Relaxed structures: MgLa2Y

In MgLa2Y, one Mg atom in 8 was replaced by Cd or Sn. All runs used one cell of 32 atoms, in which the atoms and the lattice relaxed.

MgLa2Y (C2/m), relaxed in r2SCAN:
{"group": "C2/m", "cell": {"a": 7.62, "b": 7.619, "c": 9.843, "beta": 112.75}, "sites": [["La", "4e", 0.25, 0.25, 0], ["La", "4i", 0.1348, 0, 0.2695], ["Mg", "4h", 0, 0.2502, 0.5], ["Y", "4i", 0.1433, 0.5, 0.2868]]}

MgLa2Y (C2/m), relaxed in PBEsol:
{"group": "C2/m", "cell": {"a": 7.391, "b": 7.395, "c": 9.749, "beta": 112.24}, "sites": [["La", "4e", 0.25, 0.25, 0], ["La", "4i", 0.1334, 0, 0.2669], ["Mg", "4h", 0, 0.2502, 0.5], ["Y", "4i", 0.1383, 0.5, 0.2767]]}

MgLa2Y (C2/m), relaxed in HSE06:
{"group": "C2/m", "cell": {"a": 7.655, "b": 7.653, "c": 9.905, "beta": 112.7}, "sites": [["La", "4e", 0.25, 0.25, 0], ["La", "4i", 0.1371, 0, 0.274], ["Mg", "4h", 0, 0.2501, 0.5], ["Y", "4i", 0.1443, 0.5, 0.2887]]}

MgLa2Y (C2/m), relaxed in HISS:
{"group": "C2/m", "cell": {"a": 7.71, "b": 7.71, "c": 9.984, "beta": 112.7}, "sites": [["La", "4e", 0.25, 0.25, 0], ["La", "4i", 0.1377, 0, 0.2754], ["Mg", "4h", 0, 0.2502, 0.5], ["Y", "4i", 0.1458, 0.5, 0.2916]]}

Cd substituting for Mg in MgLa2Y (C2/m), 1 in 8, relaxed in r2SCAN:
32
Lattice="-2.6922 -2.6922 9.0684 10.763 0.0001 -0.0017 0.0001 10.763 -0.0017" pbc="T T T"
La 2.706 0.006 0.014
La 10.757 2.705 0.005
La 8.059 5.376 0.023
La 5.386 8.058 0.009
La 0 0.008 2.429
La -0.002 5.373 2.438
La 5.381 0.009 2.451
La 5.382 5.371 2.457
Y 2.729 2.695 2.633
Y 8.034 2.689 2.638
Y 2.692 8.068 2.588
Y 8.071 8.074 2.591
Mg 2.662 -0.03 4.528
Mg 8.102 -0.031 4.533
Mg -0.002 2.69 4.531
Cd 5.38 2.691 4.533
Mg 2.663 5.408 4.533
Mg 8.1 5.408 4.537
Mg -0.002 8.073 4.533
Mg 5.381 8.072 4.534
Y 5.382 0.036 6.427
Y 5.375 5.342 6.432
Y -0.003 0 6.474
Y 0.003 5.378 6.477
La 2.7 2.688 6.608
La 8.061 2.69 6.614
La 2.698 8.073 6.627
La 8.062 8.07 6.636
La 2.695 0.012 9.043
La 5.365 -2.686 9.06
La 0.013 2.685 9.056
La 8.065 5.365 9.051

Cd substituting for Mg in MgLa2Y (C2/m), 1 in 8, relaxed in PBEsol:
32
Lattice="-2.6156 -2.6156 8.9891 10.4571 -0.0023 -0.0022 -0.0023 10.4571 -0.0022" pbc="T T T"
La 2.623 0.004 0.01
La 10.452 2.62 0.005
La 7.833 5.221 0.013
La 5.231 7.833 0.007
La 0 0.006 2.393
La 5.228 0.007 2.414
La -0.004 5.222 2.397
La 5.229 5.218 2.416
Y 2.646 2.619 2.519
Y 7.81 2.611 2.524
Y 2.614 7.837 2.479
Y 7.839 7.843 2.482
Mg 2.59 -0.026 4.489
Mg 7.867 -0.028 4.492
Mg -0.002 2.614 4.491
Cd 5.225 2.614 4.492
Mg 2.589 5.25 4.492
Mg 7.865 5.249 4.496
Mg -0.004 7.843 4.492
Mg 5.225 7.841 4.494
Y -0.003 0 6.503
Y 5.229 0.029 6.461
Y 0.003 5.225 6.505
Y 5.22 5.194 6.465
La 2.621 2.61 6.569
La 7.832 2.611 6.571
La 2.617 7.843 6.588
La 7.833 7.839 6.592
La 5.219 -2.613 8.979
La 2.618 0.006 8.972
La 0.006 2.608 8.977
La 7.835 5.216 8.975

Cd substituting for Mg in MgLa2Y (C2/m), 1 in 8, relaxed in HSE06:
32
Lattice="-2.704 -2.704 9.1432 10.809 0.0007 -0.0018 0.0007 10.809 -0.0018" pbc="T T T"
La 2.713 0.006 0.008
La 10.803 2.713 0.001
La 8.098 5.399 0.019
La 5.41 8.097 0.01
La 0.001 0.007 2.492
La 5.403 0.003 2.497
La -0.001 5.396 2.498
La 5.405 5.401 2.503
Y 2.705 8.104 2.631
Y 8.104 8.108 2.634
Y 2.731 2.705 2.661
Y 8.078 2.701 2.663
Mg 2.68 -0.023 4.568
Mg 8.129 -0.024 4.57
Mg -0.002 2.702 4.57
Cd 5.403 2.703 4.57
Mg 2.68 5.425 4.57
Mg 8.129 5.425 4.571
Mg -0.002 8.108 4.57
Mg 5.404 8.107 4.569
Y -0.002 0.001 6.506
Y 5.405 0.028 6.476
Y 0.001 5.401 6.508
Y 5.401 5.375 6.479
La 2.705 2.701 6.637
La 8.103 2.703 6.642
La 2.709 8.107 6.642
La 8.098 8.105 6.647
La 5.392 -2.698 9.139
La 2.707 0.008 9.12
La 0.008 2.695 9.129
La 8.1 5.393 9.131

Cd substituting for Mg in MgLa2Y (C2/m), 1 in 8, relaxed in HISS:
32
Lattice="-2.7225 -2.7225 9.212 10.8876 -0.0011 -0.001 -0.0011 10.8876 -0.001" pbc="T T T"
La 2.732 0.006 0.005
La 10.881 2.73 0.002
La 8.156 5.437 0.025
La 5.448 8.155 0.009
La 0.001 0.009 2.528
La 5.444 0.005 2.533
La 0 5.436 2.531
La 5.443 5.438 2.534
Y 2.753 2.723 2.711
Y 8.134 2.719 2.714
Y 2.724 8.164 2.68
Y 8.162 8.166 2.682
Mg 2.701 -0.025 4.604
Mg 8.19 -0.026 4.605
Mg -0.002 2.723 4.607
Cd 5.442 2.722 4.605
Mg 2.7 5.464 4.605
Mg 8.189 5.463 4.606
Mg -0.003 8.167 4.605
Mg 5.441 8.166 4.603
Y -0.002 0.002 6.528
Y 5.444 0.03 6.496
Y 0 5.44 6.53
Y 5.441 5.411 6.499
La 2.726 2.721 6.676
La 8.158 2.72 6.677
La 2.728 8.164 6.679
La 8.155 8.163 6.682
La 5.434 -2.717 9.208
La 2.727 0.008 9.185
La 0.009 2.715 9.201
La 8.158 5.432 9.205

Sn substituting for Mg in MgLa2Y (C2/m), 1 in 8, relaxed in r2SCAN:
32
Lattice="-2.689 -2.689 9.1041 10.7475 -0.0022 -0.003 -0.0022 10.7475 -0.003" pbc="T T T"
La 10.724 2.712 0.01
La 8.049 5.348 0.005
La 2.697 5.363 0.002
La 10.733 8.034 0
La 0.015 0.018 2.432
La 5.382 5.386 2.441
La 5.361 -0.012 2.463
La -0.014 5.353 2.45
Y 2.726 2.694 2.626
Y 8.017 2.677 2.642
Y 2.686 8.051 2.593
Y 8.056 8.061 2.582
Mg 8.114 -0.057 4.549
Mg 2.641 -0.037 4.55
Mg 0.003 2.68 4.55
Sn 5.359 2.697 4.549
Mg 2.652 5.405 4.549
Mg 8.094 5.416 4.548
Mg -0.012 8.068 4.549
Mg 5.377 8.053 4.549
Y -0.005 0 6.516
Y 5.38 0.039 6.456
Y 5.362 5.33 6.472
Y 0.005 5.37 6.505
La 8.068 2.695 6.635
La 2.704 8.07 6.648
La 2.671 2.675 6.657
La 8.039 8.042 6.666
La 0.022 -2.677 9.098
La 5.345 -2.668 9.088
La 2.708 0.007 9.093
La 2.694 5.36 9.096

Sn substituting for Mg in MgLa2Y (C2/m), 1 in 8, relaxed in PBEsol:
32
Lattice="-2.6109 -2.6109 9.0271 10.4343 0.0014 -0.0023 0.0014 10.4343 -0.0023" pbc="T T T"
La 2.618 0.006 0.002
La 10.428 2.621 0.006
La 7.817 5.209 0.023
La 5.221 7.816 0.007
La 0.007 0.016 2.415
La 5.21 0 2.43
La -0.011 5.199 2.408
La 5.226 5.219 2.419
Y 2.641 2.619 2.511
Y 7.792 2.603 2.52
Y 2.608 7.815 2.478
Y 7.828 7.829 2.483
Mg 2.58 -0.031 4.51
Mg 7.859 -0.034 4.511
Mg 0.001 2.61 4.513
Sn 5.209 2.615 4.511
Mg 2.581 5.244 4.511
Mg 7.856 5.244 4.513
Mg 0 7.825 4.511
Mg 5.214 7.824 4.51
Y -0.004 -0.003 6.539
Y 5.222 0.033 6.503
Y 0.01 5.217 6.545
Y 5.205 5.184 6.511
La 2.605 2.598 6.603
La 7.824 2.614 6.593
La 2.626 7.836 6.614
La 7.809 7.818 6.608
La 5.203 -2.603 9.016
La 2.616 0.008 8.999
La 0.009 2.604 9.015
La 7.819 5.207 9.02

Sn substituting for Mg in MgLa2Y (C2/m), 1 in 8, relaxed in HSE06:
32
Lattice="-2.7007 -2.7007 9.1725 10.7923 -0.0021 -0.0037 -0.0021 10.7923 -0.0037" pbc="T T T"
La 10.769 2.722 -0.003
La 2.7 5.377 0.012
La 8.087 5.372 -0.003
La 10.772 8.066 0.009
La 0.017 0.014 2.492
La 5.381 -0.015 2.516
La -0.011 5.38 2.516
La 5.402 5.412 2.484
Y 2.7 8.088 2.637
Y 8.086 8.095 2.629
Y 2.735 2.701 2.661
Y 8.054 2.69 2.672
Mg 8.142 -0.052 4.583
Mg 2.655 -0.033 4.587
Mg 0.004 2.69 4.585
Sn 5.381 2.708 4.583
Mg 2.669 5.42 4.583
Mg 8.123 5.434 4.578
Mg -0.013 8.102 4.583
Mg 5.399 8.086 4.581
Y -0.006 0.003 6.536
Y 5.4 0.035 6.493
Y 0.001 5.389 6.528
Y 5.389 5.355 6.504
La 8.104 2.708 6.649
La 2.709 8.1 6.649
La 2.678 2.687 6.682
La 8.076 8.072 6.673
La 0.024 -2.683 9.156
La 5.367 -2.68 9.168
La 2.717 0.003 9.168
La 2.712 5.389 9.153

Sn substituting for Mg in MgLa2Y (C2/m), 1 in 8, relaxed in HISS:
32
Lattice="-2.7198 -2.7198 9.2389 10.8712 0.001 -0.0019 0.001 10.8712 -0.0019" pbc="T T T"
La 8.135 0.02 0.01
La 2.725 5.416 0.022
La 8.143 5.416 -0.001
La 10.851 8.133 0.019
La 0.015 0.018 2.531
La 5.423 -0.012 2.541
La -0.007 5.419 2.542
La 5.442 5.45 2.524
Y 2.76 2.722 2.719
Y 8.114 2.714 2.724
Y 2.724 8.15 2.68
Y 8.146 8.157 2.682
Mg 2.675 -0.04 4.62
Mg 8.199 -0.047 4.618
Mg 0.002 2.716 4.622
Sn 5.431 2.721 4.618
Mg 2.679 5.473 4.618
Mg 8.193 5.478 4.615
Mg -0.004 8.157 4.618
Mg 5.436 8.15 4.613
Y 5.439 0.038 6.511
Y 5.431 5.392 6.516
Y -0.004 0.006 6.553
Y 0.002 5.429 6.555
La 2.702 2.71 6.712
La 8.165 2.729 6.695
La 8.135 8.138 6.704
La 2.734 8.16 6.693
La 0.019 -2.699 9.216
La 2.737 0.01 9.236
La 8.132 0.017 9.225
La 2.736 5.428 9.213
